Crystal record: PtPd2Cd (C2/m)

The starting structure is that of PdAu (R-3m), with Au replaced by equal parts of Pt and Cd in one ordered arrangement.

Method
Structure relaxed by PBEsol in the program VASP. Also run on that structure: rSCAN (VASP). Relaxed separately: the machine-learned potential PET-MAD-S 1.6.

Computing times, on virtual CPUs of a shared server
Method | k-points | One run
PBEsol (VASP) | 13×13×7 | 4.4 min on 1 CPU
rSCAN (VASP) | 13×13×7 | 4.7 min on 4 CPUs
PET-MAD-S 1.6 | n/a | under 1 s on 1 CPU
One run is the wall time to compute the 4-atom cell from scratch, at fixed geometry with those k-points, plus any analysis of its bands, orbitals and charges, which differs between methods.

The density of states is a broadened average over interpolated bands, and can be 20% or more from the value at the Fermi level itself. The Fermi velocity is from interpolated bands, which at times puts it 10 to 20% too low. The k-mesh alone can make changes of about 3% in the density of states, so its trend here is hardly resolved.

Properties
Property | Method and value
Volume per atom (Å³) | PBEsol gives 15.61, PET-MAD-S 1.6 gives 16.01
Bulk modulus (GPa) | PET-MAD-S 1.6 gives 159
Density of states at E_F (states/eV per atom) | PBEsol gives 0.87, rSCAN gives 0.78
Highest phonon at Γ (cm⁻¹) | PET-MAD-S 1.6 gives 206
Mean Fermi velocity (10⁵ m/s) | PBEsol gives 3.3, rSCAN gives 3.5

It has no band gap in PBEsol, and the states at the Fermi level are mainly Pd d and Pt d.

Stability
At 0 K, local-orbital PBEsol in the program CP2K finds no imaginary vibration at the zone centre.

Structure
The crystal is monoclinic (C2/m). Its primitive cell in fractional coordinates:
a, b, c = 4.805, 4.805, 4.878 Å; α, β, γ = 99.87°, 99.87°, 34.3°
Pd 0.2477 0.2477 0.7426
Pd 0.7523 0.7523 0.2574
Cd 0 0 0
Pt 0.5 0.5 0.5